Orthorhombic In4GaB2Sb7 from first principles

This crystal was built from In4GaB2As7 (Imm2; itself made from InAs by substitution) by replacing As by Sb.

VASP relaxed the cell in r2SCAN, with PBE PAW potentials (B, Ga_d, In_d, Sb), a 520 eV cutoff, Gaussian smearing of 0.02 eV. A copy was also relaxed with PBEsol (VASP) and the machine-learned potential MACE-MPA-0.

Computing times, on virtual CPUs of a shared Intel Xeon server
Method | k-points | One run
r2SCAN (VASP) | 5×5×5 | 3.6 min on 6 CPUs
PBEsol (VASP) | 5×5×5 | 3.6 min on 4 CPUs
r2SCAN+rVV10 (VASP) | 5×5×5 | 15 min on 2 CPUs
TASK (VASP) | 5×5×5 | 38 min on 2 CPUs
HSEsol (VASP) | 3×3×3 | 8.7 min on 16 CPUs
HSE06 (VASP) | 3×3×3 | 9.5 min on 16 CPUs
MACE-MPA-0 | n/a | under 1 s on 1 CPU
One run is the wall time to compute the 14-atom cell from scratch, at fixed geometry with those k-points, plus any analysis of its bands, orbitals and charges, which differs between methods.

The crystal is orthorhombic (Imm2). Its primitive cell in extended XYZ format, in Å:
14
Lattice="-4.3029 0 0 0 0 -6.1122 2.1514 -15.2831 -3.0561" pbc="T T T"
B 0 -13.421 -7.571
B -2.151 -1.862 -4.515
Ga 0 0 -1.488
Sb 0 -11.504 -6.296
Sb -2.151 -13.343 -2.697
Sb -2.151 0 -3.123
Sb 0 -1.94 -5.754
Sb -2.151 -3.779 -3.24
Sb 0 -6.553 -6.338
Sb -2.151 -8.73 -3.281
In -2.151 -11.223 -4.548
In 0 -4.06 -1.492
In -2.151 -6.243 -4.625
In 0 -9.04 -7.681

In has 4 Sb at 2.77 to 2.83 Å; Ga has 4 Sb at 2.68 to 2.70 Å; B has 4 Sb at 2.30 to 2.48 Å.

At 0 K, MACE-MPA-0 finds no imaginary vibration in a supercell of 56 atoms. In r2SCAN it is unstable against its elements.

Method | Formation energy (eV/atom) | Volume per atom (Å³) | Bulk modulus (GPa)
r2SCAN | 0.076 | 28.71 | n/a
PBEsol | 0.189 | 28.13 | n/a
MACE-MPA-0 | 0.136 | 29.43 | 48

It has no band gap in r2SCAN.